Crystal record: ScIrCoIn (F-43m)

The starting structure is a calculated one from the Open Quantum Materials Database.

Method
Structure relaxed by r2SCAN in our DFT code. Relaxed separately: the hybrid HSE06 (our DFT code), PBEsol (our DFT code) and the machine-learned potential PET-OMat-S.

Computing times, on virtual CPUs of a shared AMD EPYC server
Method | k-points | One run
r2SCAN (our DFT code) | 11×11×11 | 32 s on 1 CPU
r2SCAN (GPAW) | 11×11×11 | not given
PBEsol (our DFT code) | 11×11×11 | 23 s on 1 CPU
rSCAN (GPAW) | 11×11×11 | not given
HSE06 (our DFT code) | 9×9×9 | 43 s on 4 CPUs
RPA@PBEsol (VASP) | n/a | not given
PET-OMat-S | n/a | under 1 s on 1 CPU
PBEsol+DMFT (w2dynamics) | 16×16×16 | not given
One run is the wall time to compute the 4-atom cell from scratch, at fixed geometry with those k-points, plus any analysis of its bands, orbitals and charges, which differs between methods. The RPA's time for a cell covers about twenty starts of its program, on the primitive cell and several k-meshes, which count as one run. DMFT's k-points and times are for primitive cells, which can have fewer atoms, and one run covers its bands and all the iterations of its loop.

The properties listed below are for a state with no moment on Co. The Fermi velocity is from interpolated bands, which at times puts it 10 to 20% too low. HSE06 tends to make a metal's bands too wide and its moments too large, so a GGA is often nearer to measurement. The density of states is a broadened average over interpolated bands, and can be 20% or more from the value at the Fermi level itself.

Structure
data_ScIrCoIn
_symmetry_space_group_name_H-M 'F-43m'
_symmetry_Int_Tables_number 216
_cell_length_a 6.312
_cell_length_b 6.312
_cell_length_c 6.312
_cell_angle_alpha 90
_cell_angle_beta 90
_cell_angle_gamma 90
loop_
_atom_site_label
_atom_site_fract_x
_atom_site_fract_y
_atom_site_fract_z
Sc1 0 0 0
Co1 0.25 0.25 0.25
In1 0 0 0.5
Ir1 0.25 0.25 0.75

Properties
Property | r2SCAN | HSE06 | PBEsol | PET-OMat-S
Formation energy (eV/atom) | −0.467 | −0.481 | −0.448 | −0.442
Volume per atom (Å³) | 15.72 | 15.66 | 15.43 | 16.13
Bulk modulus (GPa) | n/a | 170 | 171 | 153
Density of states at E_F (states/eV per atom) | 0.36 | 0.14 | 0.39 | n/a
Shear modulus (GPa) | n/a | 94 | 75 | 63
Debye temperature from elasticity (K) | n/a | 389 | 348 | 322
Highest phonon at Γ (cm⁻¹) | 257 | 266 | 254 | 240
Mean Fermi velocity (10⁵ m/s) | 2.9 | n/a | 3.0 | n/a

It has no band gap in r2SCAN. It has none in HSE06 either. Dynamical mean-field theory (PBEsol+DMFT in w2dynamics; U = 7.3 eV and J = 0.88 eV on Co d) describes the paramagnet at 600 K. Such results depend on U and J. The paramagnet is a Fermi liquid. It has a mass enhancement of 1.6 and no large unscreened d moment.

Stability
At 0 K, r2SCAN finds no imaginary vibration at the zone centre. The RPA's numerical error is about 5 meV per atom in a crystal with a clear gap and 15 in one without (40 in a magnetic metal), or at times three times that, so it doesn't resolve smaller differences. Its formation energies count from magnetic elements whose own energies can be 0.1 to 0.2 eV per atom off. In RPA@PBEsol (VASP), at the r2SCAN geometry and so with some strain energy, this crystal's formation energy from the elements is −0.492 eV/atom.